Computed properties of LaGeNO2 (Pmma)

This crystal was derived from LaTiNO2 (Pmma) by replacing Ti by Ge.

How was it computed?
The geometry is from r2SCAN (VASP, 520 eV cutoff) under symmetry constraints. Values from PBE (VASP) and the machine-learned potential MACE-MPA-0 follow a separate relaxation.

Computing times, on virtual CPUs of a shared server
Method | k-points | One run
r2SCAN (VASP) | 4×6×4 | 3.5 min on 2 CPUs
PBE (VASP) | 4×6×4 | 2.5 min on 1 CPU
MS2 (VASP) | 4×6×4 | 7.6 min on 1 CPU
MACE-MPA-0 | n/a | under 1 s on 1 CPU
One run is the wall time to compute the 10-atom cell from scratch, at fixed geometry with those k-points, plus any analysis of its bands, orbitals and charges, which differs between methods.

A machine-learned potential finds that this structure, once disturbed, distorts and gains at least 75 meV per atom.

Where are the atoms?
The crystal is orthorhombic (Pmma). Its primitive cell in POSCAR format:
LaGeNO2
1.0
5.4851 0 0
0 3.8159 0
0 0 5.4866
N O Ge La
2 4 2 2
Direct
0 0.5 0.5
0.5 0.5 0.5
0 0.5 0
0.5 0.5 0
0.75 0 0.7777
0.25 0 0.2223
0.25 0.5 0.2669
0.75 0.5 0.7331
0.25 0 0.7499
0.75 0 0.2501

Ge has 2 N at 1.88 and 4 O at 1.92 to 2.01 Å.

What does the calculation predict?
Property | Method and value
Formation energy (eV/atom) | r2SCAN gives −2.060, PBE gives −1.770, MACE-MPA-0 gives −1.881
Volume per atom (Å³) | r2SCAN gives 11.48, PBE gives 11.79, MACE-MPA-0 gives 11.96
Bulk modulus (GPa) | MACE-MPA-0 gives 165
Highest TO phonon at Γ (cm⁻¹) | PBE gives 867, MACE-MPA-0 gives 864

It has no band gap in r2SCAN.

What is known of its stability?
At 0 K, PBE finds it unstable, with imaginary vibration at the zone centre (down to 192i cm⁻¹).